Orthorhombic ZnSiO3 from first principles

ZnSiO3 was built from MgSiO3 (Cm; itself made from Ga2O3 by substitution) by replacing Mg by Zn, then relaxing it anew from a structure of space group Pnma.

Method
PBEsol: plane-wave DFT (GPAW), gave the structure
HSE03: hybrid DFT (VASP), at the PBEsol geometry
SevenNet-0: machine-learned potential, relaxed for itself
r2SCAN: meta-GGA DFT (VASP), at the PBEsol geometry

Computing times, on virtual CPUs of a shared server
Method | k-points | One run
PBEsol (GPAW) | 5×4×5 | 5.8 min on 8 CPUs
r2SCAN (VASP) | 5×4×5 | not given
HSE03 (VASP) | 3×2×3 | not given
SevenNet-0 | n/a | under 1 s on 1 CPU
One run is the wall time to compute the 20-atom cell from scratch, at fixed geometry with those k-points, plus any analysis of its bands, orbitals and charges, which differs between methods.

Properties
Property | Method and value
Band gap (eV) | PBEsol gives 3.73, HSE03 gives 5.49, r2SCAN gives 4.55
Formation energy (eV/atom) | PBEsol gives −2.113, SevenNet-0 gives −2.023
Volume per atom (Å³) | PBEsol gives 8.36, SevenNet-0 gives 8.56
Bulk modulus (GPa) | SevenNet-0 gives 225
Harmonic-mean electron mass (m_e) | PBEsol gives 0.314, r2SCAN gives 0.327
Harmonic-mean hole mass (m_e) | PBEsol gives 2.05, r2SCAN gives 2.09
Highest TO phonon at Γ (cm⁻¹) | SevenNet-0 gives 837

In PBEsol the gap is direct; the valence edge is mainly O p; the conduction edge is mainly Zn s and O s.

Stability
At 0 K, PBEsol in the program Quantum ESPRESSO finds no imaginary vibration at the zone centre. In PBEsol another structure, of space group Ibam, lies 114 meV/atom lower.

Structure
The crystal is orthorhombic, Pnma (No. 62), with a = 4.927 Å, b = 7.021 Å, c = 4.830 Å. Its sites are O 8d (0.201, 0.554, 0.196), 4c (0.462, 1/4, 0.103); Zn 4c (0.039, 1/4, 0.991); Si 4b (0, 0, 1/2). Zn has 8 O at 1.99 to 2.48 Å; Si has 6 O at 1.79 to 1.83 Å.